Relaxed structures: BaZnO2

In BaZnO2, every Zn atom was replaced by Mg or Cd. Each began in the structure of BaZnO2, and the atoms and the lattice relaxed within its symmetry.

BaZnO2 (P3121), relaxed in r2SCAN (our DFT code):
{"group": "P3_121", "cell": {"a": 5.88, "c": 6.729}, "sites": [["Ba", "3a", 0, 0.346, "2/3"], ["O", "6c", 0.1271, 0.7034, 0.959], ["Zn", "3b", 0, 0.4164, "1/6"]]}

BaZnO2 (P3121), relaxed in PBEsol+D3(BJ) (VASP):
{"group": "P3_121", "cell": {"a": 5.807, "c": 6.619}, "sites": [["Ba", "3a", 0, 0.3451, "2/3"], ["O", "6c", 0.1194, 0.7002, 0.9562], ["Zn", "3b", 0, 0.4136, "1/6"]]}

BaZnO2 (P3121), relaxed in mBEEF (VASP):
{"group": "P3_121", "cell": {"a": 5.912, "c": 6.765}, "sites": [["Ba", "3a", 0, 0.3444, "2/3"], ["O", "6c", 0.1219, 0.7008, 0.956], ["Zn", "3b", 0, 0.4112, "1/6"]]}

BaZnO2 (P3121), relaxed in LDA (SIESTA):
{"group": "P3_121", "cell": {"a": 5.797, "c": 6.633}, "sites": [["Ba", "3a", 0, 0.3455, "2/3"], ["O", "6c", 0.1222, 0.7004, 0.958], ["Zn", "3b", 0, 0.4141, "1/6"]]}

BaMgO2 (P3121), relaxed in r2SCAN (our DFT code):
{"group": "P3_121", "cell": {"a": 5.902, "c": 6.753}, "sites": [["Ba", "3a", 0, 0.3453, "2/3"], ["Mg", "3b", 0, 0.4248, "1/6"], ["O", "6c", 0.1309, 0.7022, 0.96]]}

BaMgO2 (P3121), relaxed in PBEsol+D3(BJ) (VASP):
{"group": "P3_121", "cell": {"a": 5.822, "c": 6.648}, "sites": [["Ba", "3a", 0, 0.3443, "2/3"], ["Mg", "3b", 0, 0.421, "1/6"], ["O", "6c", 0.1234, 0.6981, 0.9569]]}

BaMgO2 (P3121), relaxed in LDA (SIESTA):
{"group": "P3_121", "cell": {"a": 5.832, "c": 6.684}, "sites": [["Ba", "3a", 0, 0.3455, "2/3"], ["Mg", "3b", 0, 0.4201, "1/6"], ["O", "6c", 0.1245, 0.6977, 0.9583]]}

BaCdO2 (P3121), relaxed in r2SCAN (our DFT code):
{"group": "P3_121", "cell": {"a": 6.15, "c": 7.181}, "sites": [["Ba", "3a", 0, 0.3502, "2/3"], ["Cd", "3b", 0, 0.388, "1/6"], ["O", "6c", 0.0755, 0.6651, 0.9396]]}

BaCdO2 (P3121), relaxed in PBEsol (our DFT code):
{"group": "P3_121", "cell": {"a": 6.099, "c": 7.137}, "sites": [["Ba", "3a", 0, 0.3509, "2/3"], ["Cd", "3b", 0, 0.388, "1/6"], ["O", "6c", 0.072, 0.6636, 0.9378]]}

BaCdO2 (P3121), relaxed in PBEsol+D3(BJ) (VASP):
{"group": "P3_121", "cell": {"a": 6.072, "c": 7.066}, "sites": [["Ba", "3a", 0, 0.3497, "2/3"], ["Cd", "3b", 0, 0.3853, "1/6"], ["O", "6c", 0.0689, 0.6622, 0.9374]]}

BaCdO2 (P3121), relaxed in mBEEF (VASP):
{"group": "P3_121", "cell": {"a": 6.178, "c": 7.253}, "sites": [["Ba", "3a", 0, 0.3513, "2/3"], ["Cd", "3b", 0, 0.3895, "1/6"], ["O", "6c", 0.0703, 0.6634, 0.9362]]}

BaCdO2 (P3121), relaxed in LDA (SIESTA):
{"group": "P3_121", "cell": {"a": 6.062, "c": 7.07}, "sites": [["Ba", "3a", 0, 0.3506, "2/3"], ["Cd", "3b", 0, 0.386, "1/6"], ["O", "6c", 0.073, 0.6639, 0.9395]]}

BaCdO2 (P3121), held on the lattice of BaZnO2, relaxed in r2SCAN (our DFT code):
{"group": "P3_121", "cell": {"a": 5.88, "c": 6.73}, "sites": [["Ba", "3a", 0, 0.3431, "2/3"], ["Cd", "3b", 0, 0.349, "1/6"], ["O", "6c", 0.0763, 0.6525, 0.9497]]}

BaCdO2 (P3121), held on the lattice of BaZnO2, relaxed in PBEsol (our DFT code):
{"group": "P3_121", "cell": {"a": 5.843, "c": 6.678}, "sites": [["Ba", "3a", 0, 0.343, "2/3"], ["Cd", "3b", 0, 0.3459, "1/6"], ["O", "6c", 0.0741, 0.6507, 0.9493]]}

BaCdO2 (P3121), held on the lattice of BaZnO2, relaxed in PBEsol+D3(BJ) (VASP):
{"group": "P3_121", "cell": {"a": 5.808, "c": 6.62}, "sites": [["Ba", "3a", 0, 0.3428, "2/3"], ["Cd", "3b", 0, 0.3361, "1/6"], ["O", "6c", 0.073, 0.6469, 0.9517]]}

BaCdO2 (P3121), held on the lattice of BaZnO2, relaxed in mBEEF (VASP):
{"group": "P3_121", "cell": {"a": 5.912, "c": 6.765}, "sites": [["Ba", "3a", 0, 0.3442, "2/3"], ["Cd", "3b", 0, 0.3686, "1/6"], ["O", "6c", 0.0659, 0.657, 0.9404]]}

BaCdO2 (P3121), held on the lattice of BaZnO2, relaxed in LDA (SIESTA):
{"group": "P3_121", "cell": {"a": 5.798, "c": 6.633}, "sites": [["Ba", "3a", 0, 0.3446, "2/3"], ["Cd", "3b", 0, 0.3395, "1/6"], ["O", "6c", 0.0765, 0.6506, 0.954]]}
